Relaxed structures: RhCuAl4

In RhCuAl4, every Rh atom was replaced by Co, Ag or Pt. Each began in the structure of RhCuAl4, and the atoms and the lattice relaxed within its symmetry.

CoCuAl4 (I422), relaxed in LDA (VASP):
{"group": "I422", "cell": {"a": 5.831, "c": 4.777}, "sites": [["Al", "8j", 0.1672, 0.3328, 0.25], ["Co", "2b", 0, 0, 0.5], ["Cu", "2a", 0, 0, 0]]}

PtCuAl4 (I422), relaxed in LDA (VASP):
{"group": "I422", "cell": {"a": 6.049, "c": 4.909}, "sites": [["Al", "8j", 0.1566, 0.3434, 0.25], ["Cu", "2a", 0, 0, 0], ["Pt", "2b", 0, 0, 0.5]]}
